Relaxed structures: ThPbI6

In ThPbI6, a fraction x of the I atoms was replaced by Br. Every composition used one cell of 16 atoms with 12 of these sites, and the atoms and the lattice relaxed.

ThPbI6 (P-31c), relaxed in r2SCAN+rVV10:
{"group": "P-31c", "cell": {"a": 7.624, "c": 14.1}, "sites": [["I", "12i", 0.0086, 0.3543, 0.8733], ["Pb", "2b", 0, 0, 0], ["Th", "2c", "1/3", "2/3", 0.25]]}

ThPbI5Br (Cc), relaxed in PBEsol:
{"group": "Cc", "cell": {"a": 7.523, "b": 13.058, "c": 13.87, "beta": 91.27}, "sites": [["Br", "4a", 0.1509, 0.4903, 0.8704], ["I", "4a", 0.1711, 0.1785, 0.3743], ["I", "4a", 0.1859, 0.1701, 0.8736], ["I", "4a", 0.3188, 0.3265, 0.1285], ["I", "4a", 0.3292, 0.3246, 0.6271], ["I", "4a", 0.3472, 0.0054, 0.6242], ["Pb", "4a", 0.4937, 0.4988, 0.9985], ["Th", "4a", 0.0032, 0.3364, 0.7535]]}

ThPbI2Br4 (Cc), relaxed in PBEsol:
{"group": "Cc", "cell": {"a": 7.328, "b": 12.534, "c": 13.505, "beta": 90.12}, "sites": [["Br", "4a", 0.1635, 0.1749, 0.8726], ["Br", "4a", 0.1753, 0.1734, 0.369], ["Br", "4a", 0.3306, 0.3313, 0.1277], ["Br", "4a", 0.352, 0.0107, 0.1284], ["I", "4a", 0.1458, 0.4911, 0.375], ["I", "4a", 0.3404, 0.3141, 0.6271], ["Pb", "4a", 0.0049, 0.0004, 0.0002], ["Th", "4a", 0.4876, 0.1741, 0.2499]]}

ThPbI2Br4 (Cc), relaxed in r2SCAN+rVV10:
{"group": "Cc", "cell": {"a": 7.267, "b": 12.53, "c": 13.629, "beta": 90.23}, "sites": [["Br", "4a", 0.147, 0.4917, 0.1317], ["Br", "4a", 0.1743, 0.1668, 0.1283], ["Br", "4a", 0.3294, 0.3264, 0.8718], ["Br", "4a", 0.3329, 0.3223, 0.3674], ["I", "4a", 0.1577, 0.1883, 0.6238], ["I", "4a", 0.3556, 0.0075, 0.3769], ["Pb", "4a", 0.4907, 0.4989, 0.5], ["Th", "4a", 0.0122, 0.3241, 0.2501]]}

Th2Pb2IBr11 (P1), relaxed in PBEsol:
16
Lattice="7.1839 0.008 0.0569 -3.5849 6.157 -0.0053 0.1034 0.0486 13.2855" pbc="T T T"
Br 4.671 0.015 1.719
Br 1.239 2.155 1.685
Br 4.852 4.023 1.696
Th -0.042 4.109 3.272
Br 5.97 2.121 4.941
I 2.479 3.924 5.014
Br -1.042 6.127 4.961
Pb 0.064 0.077 6.691
Br -2.261 4.065 8.349
Br 4.739 0.062 8.39
Br 1.344 2.214 8.459
Th 3.679 2.116 10.019
Br 2.606 0.055 11.633
Br 6.009 2.206 11.625
Br 2.447 4.079 11.639
Pb 7.27 0.08 13.313

ThPbBr6 (P-31c), relaxed in PBEsol:
{"group": "P-31c", "cell": {"a": 7.097, "c": 13.214}, "sites": [["Br", "12i", 0.0016, 0.3503, 0.872], ["Pb", "2b", 0, 0, 0], ["Th", "2c", "1/3", "2/3", 0.25]]}

ThPbBr6 (P-31c), relaxed in r2SCAN+rVV10:
{"group": "P-31c", "cell": {"a": 7.063, "c": 13.278}, "sites": [["Br", "12i", 0.0081, 0.3561, 0.8722], ["Pb", "2b", 0, 0, 0], ["Th", "2c", "1/3", "2/3", 0.25]]}
